Relaxed structures: In2GaP3

One point defect at a time was put into In2GaP3: P vacancy (next to 1 Ga and 3 In); P interstitial. The perfect cell has 24 atoms. Its lattice was held, and the atoms relaxed.

In2GaP3 (P21), relaxed in r2SCAN (VASP):
{"group": "P2_1", "cell": {"a": 5.766, "b": 5.745, "c": 9.076, "beta": 108.52}, "sites": [["Ga", "2a", 0.0802, 0.75, 0.16], ["In", "2a", 0.2477, 0.25, 0.4956], ["In", "2a", 0.4178, 0.75, 0.8355], ["P", "2a", 0.0767, 0.4816, 0.6763], ["P", "2a", 0.2275, 0.0001, 0], ["P", "2a", 0.4005, 0.5183, 0.3238]]}

In2GaP3 (P21), relaxed in PBEsol (VASP):
{"group": "P2_1", "cell": {"a": 5.742, "b": 5.724, "c": 9.041, "beta": 108.51}, "sites": [["Ga", "2a", 0.0802, 0.25, 0.1601], ["In", "2a", 0.2475, 0.75, 0.4952], ["In", "2a", 0.4178, 0.25, 0.8355], ["P", "2a", 0.0771, 0.9814, 0.6762], ["P", "2a", 0.2276, 0.5, 0.9999], ["P", "2a", 0.401, 0.0185, 0.3239]]}

A neutral P vacancy (next to 1 Ga and 3 In) in In2GaP3 (P21), 24-atom cell, relaxed in r2SCAN (VASP):
23
Lattice="5.7659 0 5.7452 -5.7659 0 5.7452 2.883 -8.6055 0" pbc="T T T"
Ga 0.033 -1.356 1.426
In 2.926 -4.154 1.654
P -1.359 -2.802 2.755
P 1.406 -0.12 2.923
P 1.514 -5.861 2.979
In 3.139 -1.805 4.086
Ga 2.928 -7.267 4.293
In -0.048 -4.332 4.326
In 5.505 -4.067 4.303
In -2.896 -1.47 4.292
P 1.529 -8.589 5.728
P 4.219 -5.829 5.669
P 4.422 -0.098 5.677
P -1.577 -5.768 5.756
P 1.406 -2.831 5.809
P -4.399 -2.804 5.859
Ga 0.285 -1.127 6.914
In 5.803 -7.214 7.119
In -0.029 -7.18 7.236
In 2.842 -4.374 7.248
P 4.175 -8.56 8.655
P 1.367 -5.721 8.803
Ga 2.783 -7.149 10.119

A neutral P vacancy (next to 1 Ga and 3 In) in In2GaP3 (P21), 24-atom cell, relaxed in PBEsol (VASP):
23
Lattice="5.7422 0 5.7239 -5.7422 0 5.7239 2.8711 -8.5734 0" pbc="T T T"
Ga 0.038 -1.352 1.415
In 2.922 -4.13 1.667
P -1.35 -2.792 2.742
P 1.407 -0.123 2.912
P 1.507 -5.842 2.968
In 3.124 -1.795 4.063
Ga 2.916 -7.25 4.279
In -0.047 -4.316 4.311
In 5.47 -4.041 4.264
In -2.884 -1.468 4.277
P 4.205 -5.804 5.638
P 1.518 -8.562 5.711
P -1.574 -5.737 5.746
P 4.399 -0.104 5.65
P -4.381 -2.806 5.834
P 1.411 -2.821 5.781
Ga 0.276 -1.136 6.908
In 5.776 -7.187 7.087
In -0.027 -7.15 7.208
In 2.835 -4.361 7.218
P 4.161 -8.518 8.633
P 1.357 -5.692 8.771
Ga 2.768 -7.116 10.087

A neutral P interstitial in In2GaP3 (P21), 24-atom cell, relaxed in r2SCAN (VASP):
25
Lattice="5.7659 0 5.7452 -5.7659 0 5.7452 2.883 -8.6055 0" pbc="T T T"
Ga 0 -1.43 1.426
In 2.81 -4.209 1.459
P -1.377 -2.833 2.74
P 1.497 -5.832 2.899
P 1.243 -0.007 2.862
In -3.023 -1.443 4.142
In -0.087 -4.395 4.227
Ga 2.85 -7.196 4.268
In 2.8 -1.35 4.335
P 4.468 -5.972 5.472
P 1.768 -3.323 5.526
P 1.404 -8.508 5.614
P -1.578 -5.718 5.758
P -4.437 -2.771 5.779
P 4.425 -0.064 5.797
In 5.78 -7.268 7.195
In -0.071 -7.157 7.199
In 3.183 -4.679 7.165
Ga -0.296 -0.892 7.323
P 1.146 -2.598 7.382
P -1.496 -2.634 8.519
P 1.517 -5.843 8.709
P 4.07 -8.34 8.76
In 0.007 -4.171 9.883
Ga 2.783 -7.108 10.244

A neutral P interstitial in In2GaP3 (P21), 24-atom cell, relaxed in PBEsol (VASP):
25
Lattice="5.7422 0 5.7239 -5.7422 0 5.7239 2.8711 -8.5734 0" pbc="T T T"
Ga 0.006 -1.428 1.421
In 2.828 -4.178 1.461
P -1.386 -2.825 2.711
P 1.506 -5.788 2.89
P 1.241 -0.013 2.854
In -3.04 -1.455 4.093
Ga 2.828 -7.176 4.25
In -0.102 -4.377 4.201
In 2.791 -1.362 4.323
P 4.454 -5.97 5.447
P 1.744 -3.321 5.521
P 1.371 -8.486 5.567
P -1.566 -5.699 5.743
P -4.41 -2.766 5.763
P 4.412 -0.07 5.773
In 3.174 -4.68 7.132
In 5.782 -7.229 7.172
In -0.066 -7.138 7.177
Ga -0.275 -0.833 7.274
P 1.089 -2.614 7.4
P -1.441 -2.613 8.48
P 4.06 -8.278 8.723
P 1.505 -5.813 8.675
In -0.001 -4.168 9.877
Ga 2.761 -7.068 10.216
